Relaxed structures: Ag4Cu5

In Ag4Cu5, one Cu atom in 20 (site 2 of 5) was replaced by Co or Pd. All runs used one cell of 36 atoms, in which the atoms and the lattice relaxed.

Ag4Cu5 (Cm), relaxed in r2SCAN:
{"group": "Cm", "cell": {"a": 4.017, "b": 4.014, "c": 15.819, "beta": 97.18}, "sites": [["Ag", "2a", 0.1013, 0, 0.2037], ["Ag", "2a", 0.1692, 0.5, 0.3384], ["Ag", "2a", 0.237, 0, 0.4733], ["Ag", "2a", 0.351, 0, 0.7013], ["Cu", "2a", 0.0439, 0.5, 0.0891], ["Cu", "2a", 0.294, 0.5, 0.5872], ["Cu", "2a", 0.4083, 0.5, 0.816], ["Cu", "2a", 0.4536, 0, 0.9072], ["Cu", "2a", 0.4987, 0.5, 0.998]]}

Ag4Cu5 (Cm), relaxed in PBEsol:
{"group": "Cm", "cell": {"a": 3.976, "b": 3.971, "c": 15.77, "beta": 97.14}, "sites": [["Ag", "2a", 0.1026, 0, 0.2059], ["Ag", "2a", 0.1695, 0.5, 0.339], ["Ag", "2a", 0.2363, 0, 0.4721], ["Ag", "2a", 0.35, 0, 0.6997], ["Cu", "2a", 0.0454, 0.5, 0.0917], ["Cu", "2a", 0.2931, 0.5, 0.5858], ["Cu", "2a", 0.4073, 0.5, 0.8141], ["Cu", "2a", 0.4534, 0, 0.9068], ["Cu", "2a", 0.4994, 0.5, 0.9991]]}

Ag4Cu5 (Cm), relaxed in HSEsol:
{"group": "Cm", "cell": {"a": 3.988, "b": 3.992, "c": 15.847, "beta": 97.14}, "sites": [["Ag", "2a", 0.1029, 0, 0.2062], ["Ag", "2a", 0.1696, 0.5, 0.3391], ["Ag", "2a", 0.2361, 0, 0.4719], ["Ag", "2a", 0.3499, 0, 0.6995], ["Cu", "2a", 0.0458, 0.5, 0.0922], ["Cu", "2a", 0.293, 0.5, 0.5858], ["Cu", "2a", 0.4069, 0.5, 0.8136], ["Cu", "2a", 0.4534, 0, 0.9067], ["Cu", "2a", 0.4995, 0.5, 0.9992]]}

Ag4Cu5 (Cm), relaxed in HSE06:
{"group": "Cm", "cell": {"a": 4.047, "b": 4.055, "c": 16.101, "beta": 97.16}, "sites": [["Ag", "2a", 0.1027, 0, 0.2057], ["Ag", "2a", 0.1694, 0.5, 0.3389], ["Ag", "2a", 0.2361, 0, 0.4721], ["Ag", "2a", 0.3501, 0, 0.7], ["Cu", "2a", 0.0456, 0.5, 0.0915], ["Cu", "2a", 0.2931, 0.5, 0.5861], ["Cu", "2a", 0.4072, 0.5, 0.8141], ["Cu", "2a", 0.4535, 0, 0.9069], ["Cu", "2a", 0.4994, 0.5, 0.9989]]}

Co substituting for Cu (site 2 of 5) in Ag4Cu5 (Cm), 1 in 20, spin-polarized, relaxed in r2SCAN:
36
Lattice="-5.6503 -0.0024 -0.0023 0.0024 5.6503 0.0023 1.4071 1.4071 -15.8725" pbc="T T T"
Cu -4.24 1.408 -15.86
Cu -1.421 1.41 -15.858
Cu -4.238 4.227 -15.858
Cu -1.42 4.227 -15.86
Cu -2.829 2.819 -14.398
Cu -0.006 2.821 -14.407
Cu -2.827 5.642 -14.407
Cu -0.005 5.643 -14.413
Cu -4.249 1.399 -12.954
Cu -1.411 1.402 -12.942
Cu -4.245 4.236 -12.942
Co -1.41 4.238 -12.921
Ag -2.834 2.814 -11.125
Ag 0.002 2.816 -11.111
Ag -2.832 5.65 -11.111
Ag 0.003 5.651 -11.098
Cu -4.234 1.414 -9.301
Cu -1.423 1.415 -9.307
Cu -4.233 4.225 -9.307
Cu -1.421 4.226 -9.314
Ag -2.826 2.822 -7.497
Ag -0.003 2.823 -7.503
Ag -2.825 5.645 -7.503
Ag -0.002 5.646 -7.51
Ag -4.24 1.408 -5.375
Ag -1.413 1.41 -5.374
Ag -4.238 4.235 -5.374
Ag -1.412 4.236 -5.372
Ag -2.824 2.824 -3.246
Ag 0 2.825 -3.243
Ag -2.822 5.648 -3.243
Ag 0.001 5.649 -3.245
Cu -4.237 1.411 -1.438
Cu -1.412 1.413 -1.432
Cu -4.235 4.236 -1.432
Cu -1.412 4.236 -1.426

Co substituting for Cu (site 2 of 5) in Ag4Cu5 (Cm), 1 in 20, spin-polarized, relaxed in PBEsol:
36
Lattice="-5.6165 -0.0093 -0.0028 0.0093 5.6165 0.0028 1.3988 1.3988 -15.6358" pbc="T T T"
Cu -4.214 1.393 -15.617
Cu -1.414 1.399 -15.615
Cu -4.209 4.193 -15.615
Cu -1.41 4.198 -15.61
Cu -2.804 2.803 -14.158
Cu -0.009 2.807 -14.168
Cu -2.8 5.598 -14.168
Cu -0.006 5.601 -14.178
Co -1.397 4.211 -12.75
Cu -4.223 1.384 -12.741
Cu -1.403 1.388 -12.728
Cu -4.219 4.205 -12.728
Ag -2.807 2.8 -10.962
Ag -0.001 2.803 -10.947
Ag -2.804 5.606 -10.947
Ag 0.003 5.61 -10.935
Cu -4.209 1.398 -9.166
Cu -1.411 1.403 -9.17
Cu -4.204 4.196 -9.17
Cu -1.407 4.2 -9.168
Ag -2.807 2.8 -7.383
Ag 0.001 2.805 -7.384
Ag -2.802 5.608 -7.384
Ag 0.005 5.612 -7.39
Ag -4.213 1.394 -5.302
Ag -1.404 1.399 -5.303
Ag -4.208 4.203 -5.303
Ag -1.399 4.208 -5.299
Ag -2.804 2.803 -3.222
Ag 0.003 2.808 -3.213
Ag -2.799 5.61 -3.213
Ag 0.008 5.615 -3.216
Cu -4.209 1.398 -1.437
Cu -1.404 1.403 -1.429
Cu -4.204 4.204 -1.429
Cu -1.399 4.208 -1.422

Pd substituting for Cu (site 2 of 5) in Ag4Cu5 (Cm), 1 in 20, relaxed in r2SCAN:
36
Lattice="-5.6645 -0.0118 -0.0046 0.0118 5.6645 0.0046 1.4061 1.4061 -15.8892" pbc="T T T"
Cu -1.419 4.233 -15.777
Cu -2.915 2.738 -14.457
Cu 0.071 2.743 -14.458
Cu -2.909 5.723 -14.458
Cu 0.077 5.73 -14.457
Cu -1.423 1.4 -12.963
Cu -4.253 4.229 -12.963
Pd -1.417 4.235 -13.013
Cu -4.259 1.394 -12.884
Ag -2.843 2.809 -11.09
Ag 0.002 2.815 -11.082
Ag -2.837 5.655 -11.082
Ag 0.007 5.66 -11.076
Cu -4.251 1.402 -9.294
Cu -1.426 1.409 -9.292
Cu -4.244 4.227 -9.292
Cu -1.421 4.232 -9.295
Ag -2.833 2.82 -7.492
Ag -0.002 2.825 -7.498
Ag -2.828 5.651 -7.498
Ag 0.003 5.656 -7.504
Ag -4.256 1.397 -5.382
Ag -1.41 1.401 -5.378
Ag -4.251 4.243 -5.378
Ag -1.405 4.248 -5.374
Ag -2.828 2.825 -3.319
Ag 0.005 2.832 -3.251
Ag -2.821 5.658 -3.251
Ag 0.012 5.665 -3.185
Cu -4.187 1.466 -1.45
Cu -1.47 1.471 -1.446
Cu -4.181 4.183 -1.446
Cu -1.463 4.189 -1.445
Cu 0.014 5.666 -0.139
Cu -2.832 -0.004 -0.004
Cu -5.657 2.821 -0.004

Pd substituting for Cu (site 2 of 5) in Ag4Cu5 (Cm), 1 in 20, relaxed in PBEsol:
36
Lattice="-5.6094 -0.014 -0.005 0.014 5.6094 0.005 1.3919 1.3919 -15.8093" pbc="T T T"
Cu -1.404 4.191 -15.71
Cu -2.886 2.71 -14.381
Cu 0.07 2.716 -14.379
Cu -2.879 5.665 -14.379
Cu 0.077 5.672 -14.376
Cu -1.411 1.386 -12.868
Cu -4.209 4.184 -12.868
Pd -1.404 4.191 -12.93
Cu -4.216 1.38 -12.794
Ag -2.814 2.782 -11.013
Ag 0.002 2.789 -11.007
Ag -2.807 5.597 -11.007
Ag 0.008 5.603 -11.005
Cu -4.211 1.384 -9.23
Cu -1.41 1.392 -9.228
Cu -4.203 4.185 -9.228
Cu -1.404 4.192 -9.229
Ag -2.805 2.791 -7.439
Ag -0.001 2.797 -7.442
Ag -2.798 5.595 -7.442
Ag 0.005 5.601 -7.446
Ag -4.214 1.381 -5.362
Ag -1.396 1.387 -5.357
Ag -4.208 4.199 -5.357
Ag -1.39 4.205 -5.354
Ag -2.8 2.796 -3.329
Ag 0.006 2.803 -3.265
Ag -2.792 5.601 -3.265
Ag 0.014 5.609 -3.204
Cu -4.149 1.447 -1.477
Cu -1.453 1.454 -1.474
Cu -4.142 4.143 -1.474
Cu -1.446 4.15 -1.474
Cu 0.015 5.61 -0.148
Cu 0.007 2.806 -0.014
Cu -2.79 5.603 -0.014

Pd substituting for Cu (site 2 of 5) in Ag4Cu5 (Cm), 1 in 20, relaxed in HSEsol:
36
Lattice="-5.6341 -0.0068 -0.0035 0.0068 5.6341 0.0035 1.4004 1.4004 -15.8814" pbc="T T T"
Cu -1.412 4.215 -15.786
Cu -2.892 2.735 -14.438
Cu 0.064 2.738 -14.436
Cu -2.889 5.691 -14.436
Cu 0.068 5.695 -14.433
Pd -1.412 4.215 -12.983
Cu -1.416 1.398 -12.914
Cu -4.229 4.211 -12.914
Cu -4.232 1.395 -12.847
Ag -2.826 2.801 -11.061
Ag 0 2.805 -11.058
Ag -2.822 5.628 -11.058
Ag 0.003 5.63 -11.056
Cu -4.229 1.398 -9.274
Cu -1.415 1.403 -9.27
Cu -4.225 4.212 -9.27
Cu -1.412 4.215 -9.272
Ag -2.819 2.809 -7.474
Ag -0.002 2.812 -7.478
Ag -2.815 5.625 -7.478
Ag 0.001 5.628 -7.48
Ag -4.232 1.395 -5.39
Ag -1.404 1.398 -5.386
Ag -4.23 4.223 -5.386
Ag -1.401 4.226 -5.383
Ag -2.815 2.812 -3.343
Ag 0.003 2.816 -3.288
Ag -2.811 5.63 -3.288
Ag 0.007 5.634 -3.234
Cu -4.175 1.453 -1.491
Cu -1.455 1.456 -1.489
Cu -4.171 4.172 -1.489
Cu -1.452 4.175 -1.489
Cu 0.007 5.634 -0.133
Cu 0.004 2.818 -0.015
Cu -2.809 5.631 -0.015

Pd substituting for Cu (site 2 of 5) in Ag4Cu5 (Cm), 1 in 20, relaxed in HSE06:
36
Lattice="-5.7177 -0.0032 -0.0024 0.0032 5.7177 0.0024 1.4237 1.4237 -16.1454" pbc="T T T"
Cu -1.433 4.282 -16.045
Cu -2.932 2.782 -14.674
Cu 0.064 2.784 -14.674
Cu -2.931 5.779 -14.674
Cu 0.066 5.78 -14.673
Pd -1.433 4.282 -13.202
Cu -4.293 1.421 -13.064
Cu -1.435 1.423 -13.132
Cu -4.292 4.28 -13.132
Ag -2.867 2.848 -11.249
Ag 0 2.85 -11.247
Ag -2.865 5.714 -11.247
Ag 0.001 5.716 -11.246
Cu -4.291 1.423 -9.433
Cu -1.434 1.426 -9.428
Cu -4.289 4.28 -9.428
Cu -1.433 4.281 -9.43
Ag -2.861 2.854 -7.603
Ag -0.002 2.855 -7.607
Ag -2.859 5.713 -7.607
Ag -0.001 5.714 -7.609
Ag -4.295 1.42 -5.479
Ag -1.425 1.421 -5.474
Ag -4.293 4.29 -5.474
Ag -1.423 4.291 -5.472
Ag -2.858 2.856 -3.394
Ag 0.001 2.858 -3.339
Ag -2.856 5.716 -3.339
Ag 0.004 5.718 -3.285
Cu -4.238 1.477 -1.509
Cu -1.477 1.479 -1.507
Cu -4.236 4.237 -1.507
Cu -1.476 4.238 -1.508
Cu 0.003 5.718 -0.128
Cu 0.002 2.859 -0.012
Cu -2.855 5.717 -0.012
